Relaxed structures: Rh3Ni2

In Rh3Ni2, every Rh atom was replaced by Co, Ir or Pt. Each began in the structure of Rh3Ni2, and the atoms and the lattice relaxed within its symmetry.

Rh3Ni2 (C2/m), relaxed in r2SCAN (our DFT code):
{"group": "C2/m", "cell": {"a": 8.144, "b": 3.68, "c": 5.772, "beta": 133.75}, "sites": [["Ni", "4i", 0.1011, 0.5, 0.7989], ["Rh", "2a", 0, 0, 0], ["Rh", "4i", 0.1993, 0, 0.6047]]}

Rh3Ni2 (C2/m), relaxed in PBEsol (our DFT code):
{"group": "C2/m", "cell": {"a": 8.122, "b": 3.662, "c": 5.757, "beta": 133.92}, "sites": [["Ni", "4i", 0.101, 0.5, 0.7991], ["Rh", "2a", 0, 0, 0], ["Rh", "4i", 0.1992, 0, 0.6039]]}

Rh3Ni2 (C2/m), relaxed in HSE06 (our DFT code):
{"group": "C2/m", "cell": {"a": 8.055, "b": 3.672, "c": 5.732, "beta": 133.15}, "sites": [["Ni", "4i", 0.1011, 0.5, 0.7991], ["Rh", "2a", 0, 0, 0], ["Rh", "4i", 0.1996, 0, 0.6051]]}

Rh3Ni2 (C2/m), relaxed in HISS (our DFT code):
{"group": "C2/m", "cell": {"a": 8.074, "b": 3.629, "c": 5.74, "beta": 133.11}, "sites": [["Ni", "4i", 0.1014, 0.5, 0.8006], ["Rh", "2a", 0, 0, 0], ["Rh", "4i", 0.1968, 0, 0.6027]]}

Rh3Ni2 (C2/m), relaxed in LDA (SIESTA):
{"group": "C2/m", "cell": {"a": 8.065, "b": 3.637, "c": 5.711, "beta": 133.88}, "sites": [["Ni", "4i", 0.1015, 0.5, 0.7991], ["Rh", "2a", 0, 0, 0], ["Rh", "4i", 0.1992, 0, 0.6046]]}

Co3Ni2 (C2/m), spin-polarized, relaxed in r2SCAN (our DFT code):
{"group": "C2/m", "cell": {"a": 7.713, "b": 3.533, "c": 5.457, "beta": 134.35}, "sites": [["Co", "2a", 0, 0, 0], ["Co", "4i", 0.1028, 0.5, 0.803], ["Ni", "4i", 0.1995, 0, 0.5976]]}

Ir3Ni2 (C2/m), relaxed in r2SCAN (our DFT code):
{"group": "C2/m", "cell": {"a": 8.195, "b": 3.71, "c": 5.832, "beta": 133.8}, "sites": [["Ir", "2a", 0, 0, 0], ["Ir", "4i", 0.1983, 0, 0.6023], ["Ni", "4i", 0.1011, 0.5, 0.7995]]}

Ir3Ni2 (C2/m), relaxed in PBEsol (our DFT code):
{"group": "C2/m", "cell": {"a": 8.174, "b": 3.696, "c": 5.816, "beta": 133.88}, "sites": [["Ir", "2a", 0, 0, 0], ["Ir", "4i", 0.1984, 0, 0.6021], ["Ni", "4i", 0.1009, 0.5, 0.7995]]}

Ir3Ni2 (C2/m), relaxed in HSE06 (our DFT code):
{"group": "C2/m", "cell": {"a": 8.13, "b": 3.697, "c": 5.799, "beta": 133.52}, "sites": [["Ir", "2a", 0, 0, 0], ["Ir", "4i", 0.1985, 0, 0.6024], ["Ni", "4i", 0.1017, 0.5, 0.8]]}

Ir3Ni2 (C2/m), relaxed in HISS (our DFT code):
{"group": "C2/m", "cell": {"a": 8.088, "b": 3.679, "c": 5.772, "beta": 133.42}, "sites": [["Ir", "2a", 0, 0, 0], ["Ir", "4i", 0.1983, 0, 0.6024], ["Ni", "4i", 0.102, 0.5, 0.8004]]}

Ir3Ni2 (C2/m), relaxed in LDA (SIESTA):
{"group": "C2/m", "cell": {"a": 8.113, "b": 3.67, "c": 5.764, "beta": 133.69}, "sites": [["Ir", "2a", 0, 0, 0], ["Ir", "4i", 0.1987, 0, 0.6034], ["Ni", "4i", 0.1007, 0.5, 0.7989]]}

Pt3Ni2 (C2/m), spin-polarized, relaxed in r2SCAN (our DFT code):
{"group": "C2/m", "cell": {"a": 8.356, "b": 3.821, "c": 5.879, "beta": 133.4}, "sites": [["Ni", "4i", 0.0965, 0.5, 0.793], ["Pt", "2a", 0, 0, 0], ["Pt", "4i", 0.2024, 0, 0.6149]]}

Pt3Ni2 (C2/m), spin-polarized, relaxed in PBEsol (our DFT code):
{"group": "C2/m", "cell": {"a": 8.331, "b": 3.779, "c": 5.873, "beta": 133.82}, "sites": [["Ni", "4i", 0.0975, 0.5, 0.7942], ["Pt", "2a", 0, 0, 0], ["Pt", "4i", 0.2016, 0, 0.6121]]}

Pt3Ni2 (C2/m), spin-polarized, relaxed in HSE06 (our DFT code):
{"group": "C2/m", "cell": {"a": 8.365, "b": 3.901, "c": 5.947, "beta": 133.46}, "sites": [["Ni", "4i", 0.0932, 0.5, 0.7912], ["Pt", "2a", 0, 0, 0], ["Pt", "4i", 0.207, 0, 0.6159]]}

Pt3Ni2 (C2/m), spin-polarized, relaxed in HISS (our DFT code) (doubtful):
{"group": "C2/m", "cell": {"a": 8.342, "b": 3.917, "c": 5.923, "beta": 133.25}, "sites": [["Ni", "4i", 0.0927, 0.5, 0.7912], ["Pt", "2a", 0, 0, 0], ["Pt", "4i", 0.2075, 0, 0.6164]]}

Pt3Ni2 (C2/m), held on the lattice of Rh3Ni2, spin-polarized, relaxed in r2SCAN (our DFT code):
{"group": "C2/m", "cell": {"a": 8.144, "b": 3.68, "c": 5.772, "beta": 133.75}, "sites": [["Ni", "4i", 0.0984, 0.5, 0.7959], ["Pt", "2a", 0, 0, 0], ["Pt", "4i", 0.2012, 0, 0.6126]]}

Pt3Ni2 (C2/m), held on the lattice of Rh3Ni2, spin-polarized, relaxed in PBEsol (our DFT code):
{"group": "C2/m", "cell": {"a": 8.122, "b": 3.662, "c": 5.757, "beta": 133.92}, "sites": [["Ni", "4i", 0.0988, 0.5, 0.7959], ["Pt", "2a", 0, 0, 0], ["Pt", "4i", 0.2011, 0, 0.6111]]}

Pt3Ni2 (C2/m), held on the lattice of Rh3Ni2, spin-polarized, relaxed in HISS (our DFT code):
{"group": "C2/m", "cell": {"a": 8.079, "b": 3.627, "c": 5.743, "beta": 133.13}, "sites": [["Ni", "4i", 0.1004, 0.5, 0.799], ["Pt", "2a", 0, 0, 0], ["Pt", "4i", 0.2007, 0, 0.6094]]}
